Relaxed structures: Ti5Mo3C2N2

In Ti5Mo3C2N2, one C atom in 6 (next to 3 Mo and 3 Ti) was replaced by B or P. All runs used one cell of 36 atoms, in which the atoms and the lattice relaxed.

Ti5Mo3C2N2 (C2), relaxed in BEEF-vdW (VASP):
{"group": "C2", "cell": {"a": 5.945, "b": 8.653, "c": 5.968, "beta": 90.86}, "sites": [["C", "2a", 0, 0.506, 0], ["C", "2b", 0, 0.9999, 0.5], ["Mo", "2a", 0, 0.7465, 0], ["Mo", "4c", 0.2397, 0.4842, 0.262], ["N", "4c", 0.2434, 0.246, 0.2531], ["Ti", "2a", 0, 0.2651, 0], ["Ti", "2b", 0, 0.2399, 0.5], ["Ti", "2b", 0, 0.7578, 0.5], ["Ti", "4c", 0.2296, 0.0123, 0.231]]}

Ti5Mo3C2N2 (C2), relaxed in HSE06 (our DFT code):
{"group": "C2", "cell": {"a": 5.806, "b": 8.675, "c": 5.933, "beta": 90.67}, "sites": [["C", "2a", 0, 0.5094, 0], ["C", "2b", 0, 0.9986, 0.5], ["Mo", "2a", 0, 0.7492, 0], ["Mo", "4c", 0.2315, 0.4811, 0.2661], ["N", "4c", 0.2393, 0.2447, 0.2537], ["Ti", "2a", 0, 0.2705, 0], ["Ti", "2b", 0, 0.234, 0.5], ["Ti", "2b", 0, 0.7586, 0.5], ["Ti", "4c", 0.2176, 0.0141, 0.2212]]}

B substituting for C (next to 3 Mo and 3 Ti) in Ti5Mo3C2N2 (C2), 1 in 6, relaxed in r2SCAN (our DFT code):
36
Lattice="3.0006 -4.3384 5.98 -3.0006 -4.3384 -5.98 5.8577 0 -5.908" pbc="T T T"
C 2.881 -4.333 -8.91
Mo 1.356 -4.177 -7.525
N 4.321 -6.469 -7.431
Ti 4.213 -4.454 -7.263
B -0.048 -4.406 -5.956
Ti 2.91 -6.661 -5.927
Mo 5.855 -6.483 -5.91
Ti 5.853 -2.323 -5.913
Mo 2.908 -2.145 -5.93
Ti 1.623 -4.456 -4.577
Ti 4.55 -0.116 -4.577
N 1.496 -6.473 -4.432
Mo -1.451 -4.177 -4.387
N 4.441 -2.131 -4.409
Mo 4.477 -4.187 -4.347
Ti -0.024 -6.575 -2.986
Ti -0.026 -2.067 -2.985
Ti 5.882 -6.569 -2.93
Ti 2.931 -6.405 -2.947
C 2.938 -4.334 -2.945
Ti 2.929 -2.237 -2.946
Ti 5.882 -2.066 -2.93
Mo 1.388 -4.193 -1.557
N 4.376 -6.468 -1.475
Mo 7.287 -4.187 -1.513
N 1.409 -2.135 -1.5
Ti 1.282 -0.118 -1.355
Ti 4.288 -4.454 -1.328
Ti 2.953 -6.611 0.024
C -0.001 -4.401 -0.003
Mo 2.953 -2.182 0.024
C 5.907 -4.401 0.051
Ti 1.618 -4.454 1.376
N 1.53 -6.468 1.523
Mo 4.518 -4.193 1.605
C 2.967 -4.334 2.993

B substituting for C (next to 3 Mo and 3 Ti) in Ti5Mo3C2N2 (C2), 1 in 6, relaxed in PBEsol (our DFT code):
36
Lattice="2.9918 -4.29 5.929 -2.9918 -4.29 -5.929 5.8608 0 -5.8678" pbc="T T T"
C 2.889 -4.295 -8.843
Mo 1.387 -4.138 -7.454
N 4.343 -6.406 -7.371
Ti 4.259 -4.404 -7.244
Ti 2.915 -6.563 -5.882
Mo 5.857 -6.392 -5.867
B -0.041 -4.338 -5.909
Ti 5.856 -2.273 -5.874
Mo 2.914 -2.102 -5.889
Ti 1.593 -4.405 -4.508
Ti 4.512 -0.114 -4.512
N 1.482 -6.408 -4.404
Mo -1.469 -4.137 -4.364
N 4.428 -2.116 -4.385
Mo 4.454 -4.148 -4.334
Ti -0.021 -6.504 -2.961
Ti -0.022 -2.064 -2.961
Ti 5.881 -6.499 -2.913
Ti 2.932 -6.354 -2.927
C 2.94 -4.296 -2.923
Ti 2.931 -2.214 -2.927
Ti 5.881 -2.062 -2.913
N 4.389 -6.404 -1.463
Mo 1.414 -4.153 -1.529
Mo 7.309 -4.148 -1.493
N 1.428 -2.118 -1.484
Ti 4.328 -4.403 -1.357
Ti 1.317 -0.115 -1.38
Ti 2.951 -6.507 0.02
C -0.001 -4.335 -0.003
C 5.903 -4.335 0.044
Mo 2.951 -2.144 0.02
Ti 1.574 -4.403 1.398
N 1.513 -6.404 1.504
Mo 4.488 -4.153 1.57
C 2.961 -4.296 2.964

B substituting for C (next to 3 Mo and 3 Ti) in Ti5Mo3C2N2 (C2), 1 in 6, relaxed in BEEF-vdW (VASP):
36
Lattice="3.0258 -4.3318 6.0002 -3.0258 -4.3318 -6.0002 5.9117 0 -5.9303" pbc="T T T"
C 2.909 -4.332 -8.942
N 4.373 -6.464 -7.455
Mo 1.388 -4.182 -7.542
Ti 4.285 -4.44 -7.317
B -0.047 -4.386 -5.977
Mo 2.938 -2.132 -5.956
Ti 2.936 -6.632 -5.948
Mo 5.906 -6.463 -5.928
Ti 5.908 -2.3 -5.936
Ti 1.611 -4.441 -4.567
Ti 4.56 -0.108 -4.567
N 1.498 -6.467 -4.45
Mo -1.481 -4.182 -4.412
Mo 4.496 -4.194 -4.378
N 4.471 -2.132 -4.429
Ti -0.024 -6.564 -2.996
Ti 2.957 -6.415 -2.959
C 2.966 -4.334 -2.955
Ti 2.956 -2.232 -2.958
Ti -0.025 -2.084 -2.994
Ti 5.935 -6.559 -2.942
Ti 5.935 -2.082 -2.942
N 4.425 -6.461 -1.48
Mo 1.422 -4.2 -1.549
Mo 7.375 -4.194 -1.506
N 1.434 -2.135 -1.503
Ti 4.361 -4.439 -1.364
Ti 1.322 -0.109 -1.387
Ti 2.979 -6.577 0.023
C -0.001 -4.383 -0.003
C 5.959 -4.383 0.05
Mo 2.979 -2.172 0.023
Ti 1.597 -4.439 1.41
N 1.534 -6.461 1.527
Mo 4.537 -4.2 1.596
C 2.993 -4.334 3.001

B substituting for C (next to 3 Mo and 3 Ti) in Ti5Mo3C2N2 (C2), 1 in 6, relaxed in HSE06 (our DFT code):
36
Lattice="2.9535 -4.3345 5.9612 -2.9535 -4.3345 -5.9612 5.7929 0 -5.9031" pbc="T T T"
C 2.858 -4.328 -8.893
Mo 1.339 -4.164 -7.516
N 4.268 -6.458 -7.423
Ti 4.148 -4.454 -7.235
Ti 2.883 -6.671 -5.918
Mo 5.785 -6.488 -5.903
B -0.038 -4.413 -5.942
Ti 5.787 -2.336 -5.908
Mo 2.886 -2.153 -5.923
Ti 1.635 -4.455 -4.588
Ti 4.523 -0.12 -4.59
N 1.494 -6.461 -4.422
Mo -1.415 -4.164 -4.368
N 4.402 -2.123 -4.403
Mo 4.448 -4.174 -4.336
Ti -0.011 -6.576 -2.971
Ti 2.888 -2.241 -2.951
Ti -0.022 -2.042 -2.976
Ti 5.812 -6.567 -2.932
Ti 2.9 -6.376 -2.946
C 2.905 -4.329 -2.942
Ti 5.812 -2.048 -2.932
Mo 1.355 -4.178 -1.559
N 4.313 -6.458 -1.48
Mo 7.176 -4.174 -1.528
N 1.383 -2.126 -1.5
Ti 4.205 -4.456 -1.308
Ti 1.242 -0.12 -1.334
Ti 2.915 -6.626 0.019
C -0.001 -4.409 -0.002
C 5.832 -4.409 0.041
Mo 2.915 -2.188 0.019
Ti 1.626 -4.456 1.347
N 1.518 -6.458 1.519
Mo 4.476 -4.178 1.598
C 2.926 -4.329 2.981

P substituting for C (next to 3 Mo and 3 Ti) in Ti5Mo3C2N2 (C2), 1 in 6, relaxed in r2SCAN (our DFT code):
36
Lattice="3.023 -4.3631 6.0124 -3.023 -4.3631 -6.0124 5.935 0 -5.957" pbc="T T T"
C 2.93 -4.354 -8.972
Mo 1.458 -4.123 -7.645
N 4.376 -6.498 -7.489
Ti 4.277 -4.489 -7.324
Ti 2.969 -6.723 -5.952
Mo 5.918 -6.494 -5.965
P -0.037 -4.464 -5.994
C 5.917 -4.424 -5.973
Ti 5.915 -2.359 -5.981
Mo 2.966 -2.131 -5.967
Ti 4.607 -0.126 -4.608
Ti 1.74 -4.517 -4.543
N 1.534 -6.555 -4.45
Mo 4.536 -4.195 -4.384
N 4.508 -2.135 -4.443
Mo -1.532 -4.123 -4.343
Ti -0.014 -6.632 -3.01
Ti 5.953 -6.581 -2.96
Ti 2.987 -6.449 -2.955
Ti 2.963 -2.269 -2.966
Ti -0.038 -2.086 -3.021
Ti 5.953 -2.077 -2.96
C 3.004 -4.368 -2.94
Mo 1.412 -4.248 -1.563
N 4.453 -6.46 -1.485
Mo 7.371 -4.195 -1.536
N 1.415 -2.191 -1.526
Ti 4.405 -4.46 -1.386
Ti 1.209 -0.154 -1.433
Ti 2.986 -6.51 0.018
Mo 2.986 -2.361 0.018
C 5.99 -4.424 0.053
Ti 1.566 -4.46 1.422
N 1.519 -6.46 1.522
Mo 4.559 -4.248 1.6
C 2.968 -4.368 2.977

P substituting for C (next to 3 Mo and 3 Ti) in Ti5Mo3C2N2 (C2), 1 in 6, relaxed in PBEsol (our DFT code):
36
Lattice="3.0094 -4.3084 5.9662 -3.0094 -4.3084 -5.9662 5.9359 0 -5.9251" pbc="T T T"
C 2.94 -4.305 -8.915
Mo 1.497 -4.091 -7.572
N 4.4 -6.426 -7.44
Ti 4.327 -4.428 -7.318
P -0.028 -4.386 -5.953
Ti 2.971 -6.607 -5.919
Mo 5.92 -6.396 -5.931
C 5.918 -4.349 -5.939
Ti 5.919 -2.298 -5.945
Mo 2.97 -2.088 -5.933
Ti 1.702 -4.46 -4.47
Ti 4.563 -0.12 -4.546
N 1.522 -6.479 -4.428
Mo 4.511 -4.153 -4.377
N 4.49 -2.118 -4.424
Mo -1.552 -4.091 -4.333
Ti -0.015 -6.546 -2.995
Ti -0.032 -2.081 -2.999
Ti 5.95 -6.499 -2.949
Ti 2.986 -6.389 -2.94
C 3.01 -4.321 -2.92
Ti 2.969 -2.237 -2.944
Ti 5.95 -2.064 -2.949
N 4.464 -6.39 -1.479
Mo 1.439 -4.205 -1.535
Mo 7.388 -4.153 -1.521
N 1.432 -2.171 -1.511
Ti 1.252 -0.151 -1.469
Ti 4.437 -4.403 -1.409
Ti 2.982 -6.398 0.014
C 5.981 -4.349 0.041
Mo 2.982 -2.324 0.014
Ti 1.527 -4.403 1.436
N 1.5 -6.39 1.506
Mo 4.525 -4.205 1.562
C 2.954 -4.321 2.947

P substituting for C (next to 3 Mo and 3 Ti) in Ti5Mo3C2N2 (C2), 1 in 6, relaxed in BEEF-vdW (VASP):
36
Lattice="3.0443 -4.3487 6.0383 -3.0443 -4.3487 -6.0383 5.9905 0 -5.9896" pbc="T T T"
C 2.963 -4.344 -9.017
Mo 1.5 -4.134 -7.668
N 4.433 -6.482 -7.525
Ti 4.356 -4.464 -7.392
Ti 2.995 -6.674 -5.986
Mo 5.974 -6.465 -5.994
P -0.033 -4.432 -6.022
C 5.973 -4.396 -6.003
Ti 5.974 -2.325 -6.01
Mo 2.995 -2.116 -6.001
Ti 4.614 -0.116 -4.603
N 1.539 -6.534 -4.475
Ti 1.725 -4.49 -4.531
N 4.537 -2.133 -4.47
Mo 4.555 -4.198 -4.423
Mo -1.565 -4.134 -4.376
Ti -0.016 -6.603 -3.028
Ti 6.007 -6.557 -2.979
Ti 3.014 -6.448 -2.974
C 3.035 -4.358 -2.952
Ti 2.995 -2.254 -2.978
Ti -0.035 -2.1 -3.032
Ti 6.007 -2.089 -2.979
Mo 1.447 -4.25 -1.556
N 4.502 -6.447 -1.496
Mo 7.459 -4.198 -1.534
N 1.44 -2.185 -1.53
Ti 1.254 -0.142 -1.475
Ti 4.478 -4.437 -1.423
Ti 3.012 -6.458 0.016
C 6.04 -4.396 0.046
Mo 3.012 -2.354 0.016
N 1.521 -6.447 1.529
Ti 1.546 -4.437 1.455
Mo 4.576 -4.25 1.589
C 2.988 -4.358 2.985

P substituting for C (next to 3 Mo and 3 Ti) in Ti5Mo3C2N2 (C2), 1 in 6, relaxed in HSE06 (our DFT code):
36
Lattice="2.962 -4.3689 5.9873 -2.962 -4.3689 -5.9873 5.8689 0 -5.9591" pbc="T T T"
C 2.916 -4.353 -8.957
Mo 1.425 -4.115 -7.651
N 4.319 -6.501 -7.483
Ti 4.197 -4.506 -7.284
P -0.018 -4.487 -5.978
C 5.853 -4.45 -5.981
Ti 5.844 -2.389 -5.986
Ti 2.951 -6.758 -5.942
Mo 2.932 -2.147 -5.947
Ti 1.77 -4.526 -4.569
Ti 4.597 -0.137 -4.644
N 1.542 -6.557 -4.439
Mo 4.528 -4.192 -4.37
N 4.475 -2.132 -4.444
Mo -1.462 -4.115 -4.304
Ti 0.002 -6.647 -2.997
Ti 5.878 -6.596 -2.97
Ti 2.956 -6.417 -2.958
Ti 2.923 -2.278 -2.972
Ti -0.031 -2.048 -3.01
Ti 5.878 -2.046 -2.97
C 2.971 -4.367 -2.944
Mo 1.368 -4.239 -1.58
Mo 7.229 -4.192 -1.57
N 4.379 -6.465 -1.495
N 1.383 -2.188 -1.529
Ti 4.309 -4.478 -1.361
Ti 1.155 -0.157 -1.399
Ti 2.944 -6.555 0.009
Mo -0.006 -6.516 -0.021
C 5.903 -4.45 0.04
Mo 2.944 -2.363 0.009
Ti 1.579 -4.478 1.38
N 1.508 -6.465 1.514
Mo 4.519 -4.239 1.599
C 2.916 -4.367 2.963
